Relaxed structures: SnGe5Si8

One point defect at a time was put into SnGe5Si8: Ge vacancy (next to 3 Si and 1 Sn); Ge vacancy (next to 1 Ge, 1 Si and 2 Sn). The perfect cell has 42 atoms. Its lattice was held, and the atoms relaxed.

A neutral Ge vacancy (next to 3 Si and 1 Sn) in SnGe5Si8 (Cm), 42-atom cell, relaxed in r2SCAN:
41
Lattice="3.6299 0 -8.9788 -8.628 5.9318 -0.0029 8.628 5.9318 0.0029" pbc="T T T"
Si 9.528 5.926 -8.335
Si 0.9 7.915 -8.338
Si 0.867 3.955 -8.23
Si 8.201 3.955 -8.218
Si -0.382 5.956 -7.877
Si 8.246 7.885 -7.874
Ge 4.056 2.035 -6.941
Ge 4.056 5.875 -6.941
Ge 4.064 9.886 -6.945
Ge 11.287 5.939 -6.689
Ge 2.659 7.902 -6.692
Ge 2.624 3.955 -6.47
Si 7.261 3.955 -5.936
Si -1.369 5.946 -5.718
Si 7.259 7.895 -5.715
Si -2.67 3.955 -5.416
Si 5.956 5.897 -5.432
Si -2.672 7.944 -5.434
Si 1.757 0.032 -4.457
Si 1.757 7.877 -4.457
Si 1.736 3.955 -4.211
Ge 0.413 9.886 -4.19
Ge 0.376 1.984 -4.031
Ge 0.376 5.925 -4.031
Si -3.634 3.955 -3.23
Si 5.119 5.983 -3.199
Si -3.509 7.857 -3.202
Ge -4.945 5.946 -3.012
Ge 3.683 7.894 -3.01
Sn 3.701 3.955 -2.318
Si -0.587 9.886 -1.925
Si -0.562 2.052 -1.806
Si -0.562 5.857 -1.806
Si -1.81 7.855 -1.55
Si -1.961 3.955 -1.543
Si 6.818 5.986 -1.547
Sn -5.955 6.153 -0.597
Sn 2.673 7.688 -0.595
Ge 1.236 2.523 -0.256
Ge 1.236 5.386 -0.256
Ge 1.188 9.886 -0.299

A neutral Ge vacancy (next to 3 Si and 1 Sn) in SnGe5Si8 (Cm), 42-atom cell, relaxed in PBEsol:
41
Lattice="3.6223 0 -8.9638 -8.6114 5.9238 -0.0035 8.6114 5.9238 0.0035" pbc="T T T"
Si 9.49 5.91 -8.327
Si 0.879 7.913 -8.331
Si 0.872 3.949 -8.211
Si 8.139 3.949 -8.228
Si -0.381 5.946 -7.863
Si 8.23 7.877 -7.859
Ge 4.057 2.026 -6.948
Ge 4.057 5.872 -6.948
Ge 4.055 9.873 -6.929
Ge 11.255 5.93 -6.684
Ge 2.643 7.892 -6.688
Ge 2.629 3.949 -6.455
Si 7.24 3.949 -5.939
Si -1.366 5.941 -5.706
Si 7.245 7.881 -5.702
Si -2.657 3.949 -5.408
Si 5.941 5.886 -5.419
Si -2.67 7.937 -5.423
Si 1.748 0.033 -4.451
Si 1.748 7.865 -4.451
Si 1.745 3.949 -4.191
Ge 0.403 9.873 -4.191
Ge 0.375 1.984 -4.017
Ge 0.375 5.915 -4.017
Si -3.614 3.949 -3.224
Si 5.099 5.963 -3.19
Si -3.512 7.859 -3.193
Ge -4.932 5.937 -3.013
Ge 3.679 7.885 -3.01
Sn 3.668 3.949 -2.251
Si -0.602 9.873 -1.93
Si -0.548 2.047 -1.788
Si -0.548 5.851 -1.788
Si -1.946 3.949 -1.531
Si 6.799 5.979 -1.543
Si -1.812 7.843 -1.547
Sn -5.944 6.135 -0.599
Sn 2.667 7.687 -0.596
Ge 1.285 2.538 -0.269
Ge 1.285 5.36 -0.269
Ge 1.176 9.873 -0.303

A neutral Ge vacancy (next to 1 Ge, 1 Si and 2 Sn) in SnGe5Si8 (Cm), 42-atom cell, spin-polarized, relaxed in r2SCAN:
41
Lattice="3.6299 0 -8.9788 -8.628 5.9318 -0.0029 8.628 5.9318 0.0029" pbc="T T T"
Si 0.893 3.942 -8.347
Si 9.584 5.932 -8.33
Si 0.893 7.922 -8.347
Si 8.271 3.991 -7.935
Si -0.347 5.932 -7.914
Si 8.271 7.872 -7.935
Ge 4.201 5.932 -7.198
Ge 4.092 2.009 -6.955
Ge 4.092 9.854 -6.955
Ge 2.704 4.003 -6.73
Ge -5.911 5.932 -6.707
Ge 2.704 7.861 -6.73
Si 7.321 3.971 -5.769
Si -1.344 5.932 -5.759
Si 7.321 7.893 -5.769
Si -2.629 3.929 -5.457
Si 5.982 5.932 -5.509
Si -2.629 7.935 -5.457
Si 1.803 3.981 -4.488
Si 10.414 5.932 -4.481
Si 1.803 7.883 -4.488
Ge 0.457 1.991 -4.115
Ge 0.436 5.932 -4.102
Ge 0.457 9.873 -4.115
Si -3.574 3.942 -3.272
Si 5.085 5.932 -3.316
Si -3.574 7.922 -3.272
Ge -4.908 5.932 -3.07
Ge 3.7 3.993 -3.015
Ge 3.7 7.87 -3.015
Si -0.567 1.999 -1.905
Si -0.583 5.932 -1.914
Si -0.567 9.865 -1.905
Si -1.879 3.963 -1.602
Si 6.775 5.932 -1.608
Si -1.879 7.901 -1.602
Sn -5.893 5.932 -0.653
Sn 2.63 4.411 -0.596
Sn 2.63 7.453 -0.596
Ge 1.203 2.142 -0.296
Ge 1.203 9.721 -0.296

A neutral Ge vacancy (next to 1 Ge, 1 Si and 2 Sn) in SnGe5Si8 (Cm), 42-atom cell, spin-polarized, relaxed in PBEsol:
41
Lattice="3.6223 0 -8.9638 -8.6114 5.9238 -0.0035 8.6114 5.9238 0.0035" pbc="T T T"
Si 0.883 3.931 -8.341
Si 9.543 5.924 -8.34
Si 0.883 7.917 -8.341
Si 8.239 3.985 -7.934
Si -0.335 5.924 -7.879
Si 8.239 7.863 -7.934
Ge 4.182 5.924 -7.336
Ge 4.075 2.008 -6.933
Ge 4.075 9.84 -6.933
Ge 2.689 4.009 -6.723
Ge 11.305 5.924 -6.694
Ge 2.689 7.839 -6.723
Si 7.295 3.975 -5.77
Si 7.295 7.872 -5.77
Si -1.326 5.924 -5.723
Si 5.934 5.924 -5.553
Si -2.615 3.926 -5.446
Si -2.615 7.922 -5.446
Si 1.799 3.981 -4.479
Si 10.381 5.924 -4.471
Si 1.799 7.867 -4.479
Ge 0.448 1.993 -4.107
Ge 0.448 9.855 -4.107
Ge 0.436 5.924 -4.023
Si -3.539 3.949 -3.26
Si 5.067 5.924 -3.344
Si -3.539 7.899 -3.26
Ge -4.89 5.924 -3.07
Ge 3.703 3.976 -3.002
Ge 3.703 7.872 -3.002
Si -0.579 1.995 -1.9
Si -0.579 9.853 -1.9
Si -0.443 5.924 -1.752
Si -1.842 3.985 -1.583
Si 6.746 5.924 -1.627
Si -1.842 7.862 -1.583
Sn 2.588 4.412 -0.609
Sn -5.869 5.924 -0.646
Sn 2.588 7.436 -0.609
Ge 1.197 2.129 -0.292
Ge 1.197 9.719 -0.292
